Computed properties of Ga2BiSbS8 (Cmmm)

This crystal was built from Ga2BiSbO8 (Cmmm) by replacing O by S.

Method
We optimised the atoms and lattice with plane-wave r2SCAN in our DFT code, keeping the symmetry. We then ran optB86b-vdW (VASP) on the result. For comparison we relaxed it with the hybrid HSE06 (our DFT code) and PBEsol (our DFT code).

Computing times, on virtual CPUs of a shared Intel Xeon server
Method | k-points | One run
r2SCAN (our DFT code) | 6×6×4 | 2.6 min on 1 CPU
PBEsol (our DFT code) | 6×6×4 | 1.8 min on 1 CPU
optB86b-vdW (VASP) | 6×6×4 | not given
TASK (VASP) | 6×6×4 | not given
HSE06 (our DFT code) | 6×6×4 | 2.7 min on 6 CPUs
One run is the wall time to compute the 12-atom cell from scratch, at fixed geometry with those k-points, plus any analysis of its bands, orbitals and charges, which differs between methods.

A machine-learned potential finds that this structure, once disturbed, distorts and gains at least 187 meV per atom. The formation energy's elemental references include the S8 molecule. HSE06 tends to make a metal's bands too wide and its moments too large, so a GGA is often nearer to measurement. The density of states is a broadened average over interpolated bands, and can be 20% or more from the value at the Fermi level itself.

Structure
The crystal is orthorhombic (Cmmm). Its primitive cell in POSCAR format:
Ga2BiSbS8
1.0
4.1522 -4.3571 0
4.1522 4.3571 0
0 0 7.4488
S Ga Sb Bi
8 2 1 1
Direct
0.3231 0.3231 0
0.6769 0.6769 0
0.3133 0.3133 0.5
0.6867 0.6867 0.5
0.7987 0.2013 0.2634
0.2013 0.7987 0.7366
0.2013 0.7987 0.2634
0.7987 0.2013 0.7366
0.5 0.5 0.2547
0.5 0.5 0.7453
0 0 0.5
0 0 0

Stability
At 0 K, r2SCAN finds it unstable, with imaginary vibration at the zone centre (down to 91i cm⁻¹).

Properties
Formation energy (eV/atom): r2SCAN gives −0.146, HSE06 gives −0.050, PBEsol gives −0.094
Volume per atom (Å³): r2SCAN gives 22.46, HSE06 gives 22.61, PBEsol gives 22.02
Density of states within 0.4 eV of E_F (states/eV per atom): r2SCAN gives 0.41, HSE06 gives 0.16, PBEsol gives 0.53, optB86b-vdW gives 0.50
Highest phonon at Γ (cm⁻¹): r2SCAN gives 362, PBEsol gives 344

It has no band gap in r2SCAN, and the states at the Fermi level are mainly S p. It has none in HSE06 either. The machine-learned potential MACE-MPA-0 has no result, as it relaxes the crystal to another structure.